Cd2AsVO6 (Cmc21)

The starting structure is that of Cd2BiAsO6 (Cmc21), with Bi replaced by V.

Method
VASP relaxed the atoms and the lattice in PBE+U, with PBE PAW potentials (O, V_pv, As, Cd), a 520 eV cutoff, Gaussian smearing of 0.05 eV, U = 3.25 eV on V d and 3×3×4 k-points along the computed cell's own vectors. r2SCAN was run once at that geometry, with no U, from the same starting spins. The spins are collinear and spin–orbit coupling is left out, so no moment has an orbital part. An atom's moment is the part within a sphere round it, so the atoms' moments needn't add up to the cell's. In a test, such moments on V to Ni lay typically 0.2 to 0.4 μB from measured ordered moments. In a test, a search of spin orders like the one below ended with antiparallel spins for three in four known antiferromagnets, and with parallel ones for seven in eight ferromagnets.

Computing times, on virtual CPUs of a shared server
Method | k-points | Work | Runs | Total CPU time
PBE+U (VASP) | 3×3×4 | 1 cell of 20 atoms, relaxed | 5 | 69 min
r2SCAN (VASP) | 3×3×4 | 1 cell of 20 atoms, fixed geometry | 1 | 30 min
A total includes any relaxation, mostly from another method's geometry, and further runs for band edges, spin states, other properties or references, whose cells and meshes can differ.

The PBE+U formation energy is against the pure elements, each relaxed by the same method but with no U on V. It includes the fitted corrections of Wang et al. (2021) that the Materials Project uses: −0.687 eV for each O and −1.700 eV for each V. In a test on known compounds, such values lay typically 0.05 eV per atom from measured enthalpies, and over 0.18 in one case of ten. It doesn't show whether the crystal is stable against other compounds.

Structure
The crystal is orthorhombic (Cmc21). Its 20-atom cell in extended XYZ format, in Å:
20
Lattice="4.503 -5.7008 0 4.503 5.7008 0 0 0 5.2366" pbc="T T T"
O 1.271 0.285 1.59
O 3.205 -3.178 4.38
O 1.271 -0.285 4.209
O 7.735 0.285 1.59
O 7.735 -0.285 4.209
O 4.503 0.744 1.672
O 4.503 -2.272 1.871
O 5.801 3.178 1.762
O 3.205 3.178 1.762
O 4.503 -0.744 4.291
O 4.503 2.272 4.489
O 5.801 -3.178 4.38
V 4.503 4.869 2.762
V 4.503 -4.869 0.144
As 4.503 -2.335 3.577
As 4.503 2.335 0.958
Cd 2.7 1.137 3.197
Cd 6.307 1.137 3.197
Cd 6.307 -1.137 0.579
Cd 2.7 -1.137 0.579

Spin moments in μB, in the same order of atoms:
PBE+U: 0.00 0.00 0.00 0.00 0.00 0.00 0.00 0.00 0.00 0.00 0.00 0.00 1.87 −1.87 0.00 0.00 0.00 0.00 0.00 0.00
r2SCAN: 0.00 0.00 0.00 0.00 0.00 0.00 0.00 0.00 0.00 0.00 0.00 0.00 1.79 −1.79 0.00 0.00 0.01 0.01 −0.01 −0.01

Results
Net spin moment of the 20-atom cell: PBE+U gives 0.00 μB, r2SCAN gives 0.00 μB
Formation energy: PBE+U gives −1.768 eV/atom
Volume: PBE+U gives 13.44 Å³ per atom

In PBE+U the state given has antiparallel spins that cancel, and a gap at the computed k-points. Its spins started with sizes of 3 μB on V. The crystal was first relaxed from a start with parallel spins, and one other pattern of signs was then tried at that geometry. That lay 16 meV per atom of V below the first state, so it was relaxed in its turn and is the one given. The first had parallel spins, with a net moment of 4.00 μB for this cell. An order that wasn't tried may lie lower. The relaxation kept the symmetry of the atoms and their starting spins. Any distortions of under 0.02 Å were then averaged out.